Relaxed structures: V4MoMn5

Films of V4MoMn5 were cut with (110) or (101) faces. Each has the bulk's composition, and bare surfaces. Indices refer to the conventional cell of the ordered crystal (P4/mmm). On the cubic axes of the simpler crystal in which V and Mo aren't told apart, (110) is of the type {110} and (101) is of the type {510}. The in-plane lattice was held at the bulk's, and all atoms relaxed.

V4MoMn5 (P4/mmm), relaxed in PBEsol:
{"group": "P4/mmm", "cell": {"a": 2.848, "c": 14.439}, "sites": [["Mn", "1d", 0.5, 0.5, 0.5], ["Mn", "2h", 0.5, 0.5, 0.1099], ["Mn", "2h", 0.5, 0.5, 0.3035], ["Mo", "1a", 0, 0, 0], ["V", "2g", 0, 0, 0.2059], ["V", "2g", 0, 0, 0.4021]]}

The (110) surface of V4MoMn5 (P4/mmm), 8.1 Å film, relaxed in r2SCAN:
40
Lattice="14.4738 0 0 0 4.059 0 0 0 19.0412" pbc="T T F"
Mo 0 2.03 6.294
V 2.933 2.03 6.476
V 5.805 2.03 6.516
V 8.669 2.03 6.516
V 11.54 2.03 6.476
Mn 1.484 0 6.604
Mn 4.352 0 6.642
Mn 7.237 0 6.642
Mn 10.121 0 6.642
Mn 12.99 0 6.604
Mo 0 0 8.45
V 2.954 0 8.482
V 5.805 0 8.491
V 8.669 0 8.491
V 11.52 0 8.482
Mn 1.491 2.03 8.48
Mn 4.355 2.03 8.508
Mn 7.237 2.03 8.507
Mn 10.119 2.03 8.508
Mn 12.983 2.03 8.48
Mn 4.355 0 10.534
Mn 7.237 0 10.534
Mn 10.119 0 10.534
Mn 1.491 0 10.562
Mn 12.983 0 10.562
Mo 0 2.03 10.592
V 2.954 2.03 10.559
V 5.805 2.03 10.55
V 8.669 2.03 10.55
V 11.52 2.03 10.559
Mn 1.484 2.03 12.438
Mn 4.352 2.03 12.399
Mn 7.237 2.03 12.399
Mn 10.121 2.03 12.399
Mn 12.99 2.03 12.438
V 5.805 0 12.525
V 8.669 0 12.525
V 2.933 0 12.566
V 11.54 0 12.566
Mo 0 0 12.747

The (110) surface of V4MoMn5 (P4/mmm), 8.1 Å film, relaxed in PBEsol:
40
Lattice="14.439 0 0 0 4.0275 0 0 0 19.0412" pbc="T T F"
Mo 0 2.014 6.325
V 2.925 2.014 6.49
V 5.79 2.014 6.531
V 8.649 2.014 6.531
V 11.513 2.014 6.49
Mn 1.487 0 6.616
Mn 12.952 0 6.616
Mn 4.342 0 6.656
Mn 7.219 0 6.658
Mn 10.097 0 6.656
Mo 0 0 8.458
V 2.949 0 8.488
V 5.792 0 8.498
V 8.647 0 8.498
V 11.49 0 8.488
Mn 1.501 2.014 8.488
Mn 4.349 2.014 8.516
Mn 7.219 2.014 8.516
Mn 10.09 2.014 8.516
Mn 12.938 2.014 8.488
Mn 4.349 0 10.525
Mn 7.219 0 10.525
Mn 10.09 0 10.525
V 5.792 2.014 10.544
V 8.647 2.014 10.544
Mn 1.501 0 10.553
Mn 12.938 0 10.553
Mo 0 2.014 10.584
V 2.949 2.014 10.553
V 11.49 2.014 10.553
Mn 1.487 2.014 12.425
Mn 4.342 2.014 12.385
Mn 7.219 2.014 12.383
Mn 10.097 2.014 12.385
Mn 12.952 2.014 12.425
V 5.79 0 12.51
V 8.649 0 12.51
V 2.925 0 12.551
V 11.513 0 12.551
Mo 0 0 12.716

The (101) surface of V4MoMn5 (P4/mmm), 11.2 Å film, relaxed in r2SCAN:
40
Lattice="14.7556 0 0 0 2.8702 0 0 0 23.629" pbc="T T F"
V 8.328 0 6.628
Mn 1.17 1.435 6.664
V 11.262 0 7.187
Mn 4.071 1.435 7.247
Mo 14.275 0 7.411
Mn 6.974 1.435 7.633
V 2.428 0 8.088
Mn 9.657 1.435 8.165
Mn 12.416 1.435 8.632
V 5.159 0 8.661
Mn 0.632 1.435 9.264
V 7.958 0 9.356
V 10.761 0 9.889
Mn 3.459 1.435 9.883
Mo 13.657 0 10.352
Mn 6.289 1.435 10.432
V 1.8 0 10.926
Mn 9.108 1.435 10.985
V 4.604 0 11.495
Mn 11.901 1.435 11.536
V 7.389 0 12.134
Mn 0.092 1.435 12.093
Mn 2.885 1.435 12.644
V 10.193 0 12.703
Mn 5.704 1.435 13.197
Mo 13.092 0 13.277
V 1.232 0 13.74
Mn 8.534 1.435 13.746
V 4.035 0 14.273
Mn 11.361 1.435 14.365
V 6.834 0 14.968
Mn 14.333 1.435 14.997
V 9.565 0 15.541
Mn 2.336 1.435 15.464
Mn 5.019 1.435 15.996
Mo 12.474 0 16.218
V 0.731 0 16.442
Mn 7.922 1.435 16.382
V 3.665 0 17.001
Mn 10.823 1.435 16.965
